Relaxed structures: NbW2Mo

The amount of Hf in strained NbW2Mo was varied, by putting it in place of one Nb atom in cells of 32 and 16 atoms. In each cell the atoms and the lattice normal to the strained plane relaxed.

NbW2Mo (P2/m), under +1% of biaxial strain in the (001) plane (on the ordered crystal's own axes), relaxed in PBEsol (VASP):
{"group": "P2/m", "cell": {"a": 2.772, "b": 4.544, "c": 5.215, "beta": 100.52}, "sites": [["Mo", "1a", 0, 0, 0], ["Nb", "1g", 0.5, 0, 0.5], ["W", "2n", 0.2465, 0.5, 0.7512]]}

NbW2Mo (P2/m), under +1% of biaxial strain in the (001) plane (on the ordered crystal's own axes), relaxed in r2SCAN+rVV10 (VASP):
{"group": "P2/m", "cell": {"a": 2.772, "b": 4.544, "c": 5.251, "beta": 100.42}, "sites": [["Mo", "1a", 0, 0, 0], ["Nb", "1g", 0.5, 0, 0.5], ["W", "2n", 0.246, 0.5, 0.7519]]}

Hf substituting for Nb in NbW2Mo (P2/m), under +1% of biaxial strain in the (001) plane (on the ordered crystal's own axes), 12.5% Hf, relaxed in PBEsol (VASP):
{"group": "C2/m", "cell": {"a": 13.779, "b": 9.088, "c": 8.28, "beta": 93.48}, "sites": [["Hf", "2d", 0, 0.5, 0.5], ["Mo", "4i", 0.0623, 0.5, 0.8743], ["Mo", "4i", 0.0624, 0, 0.8749], ["Mo", "4i", 0.1876, 0, 0.6249], ["Mo", "4i", 0.1891, 0.5, 0.6262], ["Nb", "2c", 0, 0, 0.5], ["Nb", "4i", 0.1256, 0, 0.2496], ["Nb", "4i", 0.1262, 0.5, 0.2474], ["Nb", "4i", 0.25, 0, 0.9996], ["W", "8j", 0.0312, 0.2474, 0.6906], ["W", "8j", 0.0941, 0.2498, 0.0611], ["W", "8j", 0.1559, 0.2503, 0.4391], ["W", "8j", 0.2187, 0.25, 0.8113]]}

Hf substituting for Nb in NbW2Mo (P2/m), under +1% of biaxial strain in the (001) plane (on the ordered crystal's own axes), 25% Hf, relaxed in PBEsol (VASP):
{"group": "C2/m", "cell": {"a": 10.471, "b": 9.088, "c": 6.899, "beta": 127.79}, "sites": [["Hf", "2b", 0, 0.5, 0], ["Mo", "4i", 0.1254, 0, 0.7496], ["Mo", "4i", 0.1264, 0.5, 0.7481], ["Nb", "2a", 0, 0, 0], ["Nb", "4i", 0.2476, 0, 0.496], ["W", "8j", 0.061, 0.25, 0.3725], ["W", "8j", 0.1905, 0.2481, 0.1277]]}

Hf substituting for Nb in NbW2Mo (P2/m), under +1% of biaxial strain in the (001) plane (on the ordered crystal's own axes), 25% Hf, relaxed in r2SCAN+rVV10 (VASP):
{"group": "C2/m", "cell": {"a": 10.535, "b": 9.088, "c": 6.923, "beta": 128.04}, "sites": [["Hf", "2b", 0, 0.5, 0], ["Mo", "4i", 0.1258, 0, 0.7497], ["Mo", "4i", 0.1263, 0.5, 0.7485], ["Nb", "2a", 0, 0, 0], ["Nb", "4i", 0.2476, 0, 0.4962], ["W", "8j", 0.0604, 0.2502, 0.3718], ["W", "8j", 0.1909, 0.2481, 0.1279]]}
